Monoclinic ZnCdMg4O6 from first principles

This crystal was derived from CdSn2O3 (Cm; itself made from SnO by substitution) by replacing 50% of the Cd by Zn in an ordered pattern, then replacing Sn by Mg.

The geometry is from PBE (VASP, 520 eV cutoff) under symmetry constraints.

Computing times, on virtual CPUs of a shared server
Method | k-points | One run
PBE (VASP) | 7×7×4 | 5.7 min on 2 CPUs
One run is the wall time to compute the 12-atom cell from scratch, at fixed geometry with those k-points, plus any analysis of its bands, orbitals and charges, which differs between methods.

The cell's proportions changed by 62% as it relaxed. A machine-learned potential finds that this structure, once disturbed, distorts and gains at least 307 meV per atom.

Property | PBE
Band gap (eV) | 0.34
Formation energy (eV/atom) | −1.846
Volume per atom (Å³) | 13.48
Harmonic-mean electron mass (m_e) | 0.247

In PBE the gap is indirect; the valence edge is mainly O p. Local-orbital PBEsol in the program SIESTA has no result, as its relaxation didn't settle in 14 steps. The machine-learned potential MACE-MPA-0 has no result, as it relaxes the parent to another structure.

The crystal is monoclinic (Cm). Its primitive cell in fractional coordinates:
a, b, c = 4.596, 4.596, 7.891 Å; α, β, γ = 89.55°, 89.55°, 76.14°
O 0.0214 0.544 0.9938
O 0.544 0.0214 0.9938
O 0.3392 0.8289 0.6565
O 0.8289 0.3392 0.6565
O 0.6621 0.1708 0.3341
O 0.1708 0.6621 0.3341
Zn 0.8222 0.8222 0.1821
Cd 0.082 0.082 0.8736
Mg 0.3616 0.3616 0.156
Mg 0.4728 0.4728 0.5103
Mg 0.6809 0.6809 0.8169
Mg 0.014 0.014 0.4923

Mg has 4 O at 1.98 to 2.08 Å; Zn has 4 O at 2.00 to 2.03 Å; Cd has 4 O at 2.24 to 2.29 Å.